Relaxed structures: In2GaAl2As5

In In2GaAl2As5, one Al atom in 6 was replaced by Zn or Hg. All runs used one cell of 30 atoms, in which the atoms and the lattice relaxed.

In2GaAl2As5 (I-4m2), relaxed in r2SCAN+D3(BJ)-ATM:
{"group": "I-4m2", "cell": {"a": 4.111, "c": 29.22}, "sites": [["Al", "4e", 0, 0, 0.2029], ["As", "2d", 0, 0.5, 0.75], ["As", "4f", 0, 0.5, 0.1565], ["As", "4f", 0, 0.5, 0.5467], ["Ga", "2a", 0, 0, 0], ["In", "4e", 0, 0, 0.3984]]}

In2GaAl2As5 (started in I-4m2), relaxed in HSE06:
{"group": "F222", "cell": {"a": 5.841, "b": 5.842, "c": 29.336}, "sites": [["Al", "8g", 0, 0, 0.2028], ["As", "4c", 0.25, 0.25, 0.25], ["As", "8h", 0.25, 0.25, 0.0469], ["As", "8h", 0.25, 0.25, 0.6564], ["Ga", "4a", 0, 0, 0], ["In", "8g", 0, 0, 0.3984]]}

Zn substituting for Al in In2GaAl2As5 (I-4m2), 1 in 6, relaxed in r2SCAN:
30
Lattice="4.1199 4.1176 0 8.2471 -4.1249 0 -2.06 -2.0588 -14.6783" pbc="T T T"
As 0.003 -2.061 -13.305
As 4.121 -2.061 -13.305
As 8.246 -2.065 -13.301
In 4.118 -4.12 -11.683
In 0.007 -0.002 -11.683
In 4.122 -0.002 -11.686
As 6.186 -4.124 -10.086
As 2.067 0.001 -10.073
As 6.178 -0.006 -10.073
Al 2.062 -2.061 -8.69
Al 6.168 -2.071 -8.701
Al 2.077 2.066 -8.701
As 4.121 -2.069 -7.333
As 8.246 -2.065 -7.336
As 4.124 2.065 -7.333
Al 0.006 -0.009 -5.955
Zn 4.122 -0.002 -5.975
Al 8.239 0.004 -5.955
As 2.065 -0.004 -4.615
As 6.18 0 -4.615
As 10.306 -0.006 -4.594
In 6.195 -2.04 -3.004
In 2.05 2.035 -3.004
In 6.182 2.056 -3.018
As 4.125 -2.06 -1.381
As 8.246 -2.065 -1.364
As 4.12 2.055 -1.381
Ga 4.122 -0.002 -0.007
Ga 8.245 0 -0.002
Ga 4.119 4.113 -0.002

Zn substituting for Al in In2GaAl2As5 (I-4m2), 1 in 6, relaxed in PBEsol (doubtful: it relaxed to a cell whose proportions differ from the given one's by over 8%):
30
Lattice="4.111 4.1097 0 8.2305 -4.1181 0 -2.0555 -2.0548 -14.6279" pbc="T T T"
As 0.004 -2.058 -13.259
As 4.113 -2.057 -13.259
As 8.229 -2.062 -13.254
In 4.11 -4.113 -11.645
In 0.007 -0.003 -11.645
In 4.114 -0.003 -11.647
As 6.174 -4.117 -10.055
As 2.062 0 -10.042
As 6.165 -0.006 -10.042
Al 2.058 -2.058 -8.66
Al 6.154 -2.068 -8.67
Al 2.074 2.062 -8.67
As 4.112 -2.056 -7.299
As 8.229 -2.062 -7.309
As 4.116 2.05 -7.299
Zn 4.114 -0.003 -5.953
Al 0.007 -0.01 -5.931
Al 8.22 0.004 -5.931
As 2.072 -0.006 -4.601
As 6.155 0 -4.601
As 10.285 -0.007 -4.571
In 6.183 -2.034 -2.993
In 2.045 2.029 -2.993
In 6.169 2.052 -3.009
As 4.116 -2.056 -1.38
As 8.229 -2.062 -1.362
As 4.112 2.051 -1.38
Ga 4.114 -0.003 -0.009
Ga 8.229 0 -0.003
Ga 4.11 4.104 -0.003

Zn substituting for Al in In2GaAl2As5 (I-4m2), 1 in 6, relaxed in r2SCAN+D3(BJ)-ATM:
30
Lattice="4.1068 4.1003 0 8.2164 -4.1031 0 -2.0534 -2.0501 -14.6298" pbc="T T T"
As 0.002 -2.052 -13.262
As 4.106 -2.05 -13.262
As 8.216 -2.053 -13.258
In 4.102 -4.1 -11.644
In 0.006 -0.002 -11.644
In 4.108 -0.001 -11.646
As 6.163 -4.103 -10.052
As 2.06 0.002 -10.039
As 6.156 -0.004 -10.039
Al 2.054 -2.051 -8.662
Al 6.146 -2.059 -8.671
Al 2.07 2.057 -8.671
As 4.106 -2.058 -7.309
As 8.216 -2.053 -7.312
As 4.11 2.056 -7.309
Zn 4.108 -0.001 -5.955
Al 0.006 -0.009 -5.935
Al 8.209 0.007 -5.935
As 2.059 -0.004 -4.603
As 6.156 0.002 -4.603
As 10.269 -0.002 -4.581
In 6.171 -2.029 -2.992
In 2.044 2.027 -2.992
In 6.161 2.049 -3.006
As 8.216 -2.053 -1.36
As 4.109 -2.049 -1.377
As 4.106 2.047 -1.377
Ga 4.108 -0.001 -0.006
Ga 8.216 0.003 -0.001
Ga 4.106 4.095 -0.001

Zn substituting for Al in In2GaAl2As5 (I-4m2), 1 in 6, relaxed in HSE06:
30
Lattice="4.1288 4.1206 0 8.2647 -4.1276 0 -2.0644 -2.0603 -14.6945" pbc="T T T"
Ga 6.199 -2.059 -14.692
Ga 2.064 2.055 -14.692
As 0.004 -2.063 -13.314
As 4.13 -2.062 -13.314
As 8.263 -2.066 -13.31
In 4.126 -4.123 -11.694
In 0.008 -0.003 -11.694
In 4.131 -0.002 -11.697
As 6.199 -4.126 -10.106
As 2.072 0.002 -10.089
As 6.19 -0.007 -10.089
Al 2.067 -2.063 -8.706
Al 6.181 -2.075 -8.714
Al 2.082 2.07 -8.714
As 4.13 -2.079 -7.35
As 8.263 -2.066 -7.347
As 4.133 2.074 -7.35
Al 0.004 -0.007 -5.961
Zn 4.131 -0.002 -5.98
Al 8.258 0.003 -5.961
As 2.06 -0.005 -4.613
As 6.202 0 -4.613
As 10.328 -0.006 -4.598
In 6.21 -2.043 -3.003
In 2.052 2.038 -3.003
In 6.196 2.058 -3.013
As 4.135 -2.06 -1.387
As 8.263 -2.066 -1.368
As 4.127 2.056 -1.387
Ga 4.131 -0.002 -0.004

Hg substituting for Al in In2GaAl2As5 (I-4m2), 1 in 6, relaxed in r2SCAN:
30
Lattice="4.1534 4.1516 0 8.2971 -4.1419 0 -2.0767 -2.0758 -14.6967" pbc="T T T"
Ga 2.073 -2.073 -14.692
Ga 6.222 -2.062 -14.686
Ga 2.079 2.069 -14.686
As 0.004 -2.079 -13.321
As 4.143 -2.066 -13.321
As 8.299 -2.068 -13.315
In 4.134 -4.139 -11.712
In 0.013 -0.006 -11.712
In 4.15 0.003 -11.716
As 6.222 -4.144 -10.133
As 2.089 0.013 -10.106
As 6.211 -0.007 -10.106
Al 2.073 -2.073 -8.751
Al 6.224 -2.086 -8.744
Al 10.373 -2.05 -8.744
As 4.147 -2.199 -7.425
As 8.299 -2.068 -7.359
As 4.153 2.205 -7.425
Al 8.272 -4.117 -5.962
Hg 4.15 0.003 -5.983
Al 8.325 -0.018 -5.962
As 10.375 0.008 -4.591
As 1.955 -0.002 -4.532
As 6.345 0.008 -4.532
In 6.243 -2.073 -2.977
In 10.355 -2.063 -2.977
In 6.227 2.079 -2.965
As 4.162 -2.063 -1.363
As 4.139 2.069 -1.363
As 8.299 -2.068 -1.337

Hg substituting for Al in In2GaAl2As5 (I-4m2), 1 in 6, relaxed in PBEsol (doubtful: it relaxed to a cell whose proportions differ from the given one's by over 8%):
30
Lattice="4.1426 4.1418 0 8.2741 -4.1307 0 -2.0713 -2.0709 -14.6622" pbc="T T T"
Ga 2.068 -2.067 -14.659
Ga 6.205 -2.056 -14.651
Ga 2.073 2.063 -14.651
As 0.004 -2.074 -13.29
As 4.131 -2.06 -13.29
As 8.276 -2.062 -13.282
In 4.123 -4.128 -11.686
In 0.013 -0.007 -11.686
In 4.139 0.004 -11.691
As 6.205 -4.133 -10.114
As 2.083 0.014 -10.088
As 6.194 -0.007 -10.088
Al 2.068 -2.067 -8.735
Al 6.207 -2.081 -8.723
Al 10.344 -2.043 -8.723
As 4.134 -2.183 -7.401
As 4.143 2.19 -7.401
As 8.276 -2.062 -7.338
Hg 4.139 0.004 -5.978
Al 8.253 -4.108 -5.943
Al 8.299 -0.015 -5.943
As 10.347 0.009 -4.571
As 1.969 -0.003 -4.524
As 6.308 0.011 -4.524
In 6.227 -2.063 -2.969
In 10.325 -2.06 -2.969
In 6.21 2.075 -2.956
As 4.151 -2.058 -1.361
As 4.127 2.065 -1.361
As 8.276 -2.062 -1.334

Hg substituting for Al in In2GaAl2As5 (I-4m2), 1 in 6, relaxed in r2SCAN+D3(BJ)-ATM:
30
Lattice="4.1362 4.136 0 8.2614 -4.125 0 -2.0681 -2.068 -14.6478" pbc="T T T"
Ga 2.064 -2.064 -14.643
Ga 6.195 -2.053 -14.636
Ga 2.07 2.061 -14.636
As 0.004 -2.071 -13.277
As 4.125 -2.058 -13.277
As 8.263 -2.059 -13.271
In 4.116 -4.123 -11.673
In 0.013 -0.006 -11.673
In 4.133 0.004 -11.677
As 6.195 -4.127 -10.099
As 2.081 0.013 -10.072
As 6.184 -0.006 -10.072
Al 2.064 -2.064 -8.723
Al 6.198 -2.077 -8.715
Al 10.328 -2.041 -8.715
As 4.129 -2.19 -7.401
As 4.136 2.197 -7.401
As 8.263 -2.059 -7.335
Hg 4.133 0.004 -5.966
Al 8.238 -4.1 -5.944
Al 8.289 -0.017 -5.944
As 10.331 0.009 -4.576
As 1.948 -0.002 -4.517
As 6.317 0.009 -4.517
In 6.216 -2.065 -2.967
In 10.311 -2.053 -2.967
In 6.201 2.072 -2.954
As 4.144 -2.055 -1.356
As 4.121 2.062 -1.356
As 8.263 -2.059 -1.331

Hg substituting for Al in In2GaAl2As5 (I-4m2), 1 in 6, relaxed in HSE06:
30
Lattice="4.1589 4.1567 0 8.3076 -4.1464 0 -2.0795 -2.0783 -14.6964" pbc="T T T"
Ga 2.076 -2.075 -14.692
Ga 6.23 -2.064 -14.686
Ga 2.081 2.071 -14.686
As 0.004 -2.081 -13.315
As 4.149 -2.069 -13.315
As 8.309 -2.07 -13.309
In 4.14 -4.144 -11.709
In 0.012 -0.006 -11.709
In 4.156 0.003 -11.713
As 6.23 -4.148 -10.134
As 2.092 0.013 -10.109
As 6.219 -0.006 -10.109
Al 2.076 -2.075 -8.751
Al 6.232 -2.088 -8.742
Al 10.387 -2.052 -8.742
As 4.152 -2.198 -7.422
As 8.309 -2.07 -7.359
As 4.159 2.205 -7.422
Al 8.283 -4.122 -5.961
Hg 4.156 0.003 -5.983
Al 8.336 -0.018 -5.961
As 10.389 0.009 -4.587
As 1.961 -0.002 -4.533
As 6.35 0.008 -4.533
In 6.251 -2.074 -2.98
In 10.368 -2.066 -2.98
In 6.235 2.082 -2.968
As 4.167 -2.065 -1.369
As 4.144 2.072 -1.369
As 8.309 -2.07 -1.343
